Relaxed structures: PbZnS2

In PbZnS2, one S atom in 14 (3-fold site) was replaced by F, As or Br. All runs used one cell of 28 atoms, in which the atoms and the lattice relaxed.

PbZnS2 (R3m), relaxed in r2SCAN+rVV10 (VASP):
{"group": "R3m", "cell": {"a": 3.871, "c": 21.924}, "sites": [["Pb", "3a", 0, 0, 0.8927], ["S", "3a", 0, 0, 0.1553], ["S", "3a", 0, 0, 0.3466], ["Zn", "3a", 0, 0, 0.0477]]}

PbZnS2 (R3m), relaxed in rev-vdW-DF2 (VASP):
{"group": "R3m", "cell": {"a": 3.896, "c": 21.978}, "sites": [["Pb", "3a", 0, 0, 0.1067], ["S", "3a", 0, 0, 0.6545], ["S", "3a", 0, 0, 0.8444], ["Zn", "3a", 0, 0, 0.9521]]}

F substituting for S (3-fold site) in PbZnS2 (R3m), 1 in 14, relaxed in r2SCAN+rVV10 (VASP):
{"group": "R3", "cell": {"a": 10.067, "c": 22.374}, "sites": [["F", "3a", 0, 0, 0.2021], ["Pb", "3a", 0, 0, 0.6795], ["Pb", "9b", 0.0439, 0.2328, 0.3485], ["Pb", "9b", 0.144, 0.7216, 0.6781], ["S", "3a", 0, 0, 0.4238], ["S", "9b", 0.052, 0.2354, 0.0836], ["S", "9b", 0.0549, 0.2439, 0.8915], ["S", "9b", 0.1404, 0.7193, 0.2277], ["S", "9b", 0.1439, 0.7179, 0.4176], ["Zn", "3a", 0, 0, 0.5274], ["Zn", "9b", 0.0475, 0.2383, 0.1872], ["Zn", "9b", 0.1454, 0.7202, 0.5228]]}

F substituting for S (3-fold site) in PbZnS2 (R3m), 1 in 14, relaxed in rev-vdW-DF2 (VASP):
{"group": "R3", "cell": {"a": 10.138, "c": 22.422}, "sites": [["F", "3a", 0, 0, 0.2035], ["Pb", "3a", 0, 0, 0.6792], ["Pb", "9b", 0.044, 0.2331, 0.3478], ["Pb", "9b", 0.1433, 0.7205, 0.6775], ["S", "3a", 0, 0, 0.4231], ["S", "9b", 0.0512, 0.2352, 0.0832], ["S", "9b", 0.0543, 0.2433, 0.8927], ["S", "9b", 0.1404, 0.7187, 0.2287], ["S", "9b", 0.144, 0.7178, 0.4173], ["Zn", "3a", 0, 0, 0.5272], ["Zn", "9b", 0.048, 0.2407, 0.1871], ["Zn", "9b", 0.1452, 0.7196, 0.5227]]}

As substituting for S (3-fold site) in PbZnS2 (R3m), 1 in 14, spin-polarized, relaxed in r2SCAN+rVV10 (VASP):
{"group": "R3", "cell": {"a": 10.326, "c": 21.746}, "sites": [["As", "3a", 0, 0, 0.9345], ["Pb", "3a", 0, 0, 0.3923], ["Pb", "9b", 0.0473, 0.2368, 0.0589], ["Pb", "9b", 0.1433, 0.714, 0.393], ["S", "3a", 0, 0, 0.1304], ["S", "9b", 0.0417, 0.2323, 0.6064], ["S", "9b", 0.0473, 0.2397, 0.7972], ["S", "9b", 0.1421, 0.7145, 0.1298], ["S", "9b", 0.1429, 0.7097, 0.9403], ["Zn", "3a", 0, 0, 0.238], ["Zn", "9b", 0.0506, 0.2509, 0.906], ["Zn", "9b", 0.1396, 0.7094, 0.2379]]}

As substituting for S (3-fold site) in PbZnS2 (R3m), 1 in 14, spin-polarized, relaxed in rev-vdW-DF2 (VASP):
{"group": "R3", "cell": {"a": 10.378, "c": 21.806}, "sites": [["As", "3a", 0, 0, 0.224], ["Pb", "3a", 0, 0, 0.6778], ["Pb", "9b", 0.0462, 0.2349, 0.3432], ["Pb", "9b", 0.1435, 0.7147, 0.6783], ["S", "3a", 0, 0, 0.4162], ["S", "9b", 0.042, 0.2328, 0.8929], ["S", "9b", 0.048, 0.2399, 0.0827], ["S", "9b", 0.1422, 0.7155, 0.4151], ["S", "9b", 0.1429, 0.7101, 0.2272], ["Zn", "3a", 0, 0, 0.5239], ["Zn", "9b", 0.0506, 0.2498, 0.1913], ["Zn", "9b", 0.1396, 0.7095, 0.5234]]}

Br substituting for S (3-fold site) in PbZnS2 (R3m), 1 in 14, relaxed in r2SCAN+rVV10 (VASP):
{"group": "R3", "cell": {"a": 10.254, "c": 22.309}, "sites": [["Br", "3a", 0, 0, 0.2093], ["Pb", "3a", 0, 0, 0.7488], ["Pb", "9b", 0.0492, 0.8105, 0.4163], ["Pb", "9b", 0.1442, 0.4273, 0.7471], ["S", "3a", 0, 0, 0.0097], ["S", "9b", 0.0434, 0.8077, 0.8694], ["S", "9b", 0.0459, 0.8083, 0.6779], ["S", "9b", 0.1421, 0.427, 0.012], ["S", "9b", 0.1429, 0.4331, 0.2029], ["Zn", "3a", 0, 0, 0.9043], ["Zn", "9b", 0.0428, 0.8072, 0.5728], ["Zn", "9b", 0.113, 0.3904, 0.9096]]}

Br substituting for S (3-fold site) in PbZnS2 (R3m), 1 in 14, relaxed in rev-vdW-DF2 (VASP):
{"group": "R3", "cell": {"a": 10.327, "c": 22.337}, "sites": [["Br", "3a", 0, 0, 0.2208], ["Pb", "3a", 0, 0, 0.6791], ["Pb", "9b", 0.0494, 0.2395, 0.3472], ["Pb", "9b", 0.1424, 0.7148, 0.6786], ["S", "3a", 0, 0, 0.4179], ["S", "9b", 0.0428, 0.2333, 0.8936], ["S", "9b", 0.0475, 0.2387, 0.0829], ["S", "9b", 0.1413, 0.71, 0.2269], ["S", "9b", 0.1423, 0.7132, 0.4169], ["Zn", "3a", 0, 0, 0.5238], ["Zn", "9b", 0.056, 0.277, 0.1857], ["Zn", "9b", 0.1404, 0.7091, 0.5224]]}
